Relaxed structures: MgZnS2

In strained MgZnS2, one S atom in 16 was replaced by Cl or Br. All runs used one cell of 32 atoms, in which the atoms and the lattice normal to the strained plane relaxed.

Cl substituting for S in MgZnS2 (P-4m2), under +1.5% of biaxial strain in the (001) plane, 1 in 16, relaxed in PBEsol (VASP):
{"group": "Fmm2", "cell": {"a": 15.76, "b": 15.76, "c": 11.003}, "sites": [["Cl", "4a", 0, 0, 0.7502], ["Mg", "8d", 0.1249, 0, 0.3739], ["Mg", "8d", 0.1292, 0, 0.8809], ["Mg", "16e", 0.1268, 0.2498, 0.3753], ["S", "4a", 0, 0, 0.2436], ["S", "8b", 0.25, 0.25, 0.2423], ["S", "8c", 0, 0.2467, 0.2471], ["S", "8d", 0.2493, 0, 0.7431], ["S", "16e", 0.1243, 0.1256, 0.0073], ["S", "16e", 0.1264, 0.1244, 0.5072], ["Zn", "8c", 0, 0.1236, 0.1256], ["Zn", "8c", 0, 0.1443, 0.6087], ["Zn", "16e", 0.2488, 0.125, 0.126]]}

Br substituting for S in MgZnS2 (P-4m2), under +1.5% of biaxial strain in the (001) plane, 1 in 16, relaxed in PBEsol (VASP):
{"group": "Fmm2", "cell": {"a": 15.76, "b": 15.76, "c": 11.064}, "sites": [["Br", "4a", 0, 0, 0.7452], ["Mg", "8d", 0.1247, 0, 0.3741], ["Mg", "8d", 0.1351, 0, 0.8871], ["Mg", "16e", 0.1265, 0.25, 0.875], ["S", "4a", 0, 0, 0.2434], ["S", "8b", 0.25, 0.25, 0.2427], ["S", "8c", 0, 0.2463, 0.247], ["S", "8d", 0.2496, 0, 0.2428], ["S", "16e", 0.1245, 0.1266, 0.0087], ["S", "16e", 0.1271, 0.1249, 0.5061], ["Zn", "8c", 0, 0.1236, 0.1257], ["Zn", "8c", 0, 0.1478, 0.6041], ["Zn", "16e", 0.2491, 0.1252, 0.1263]]}
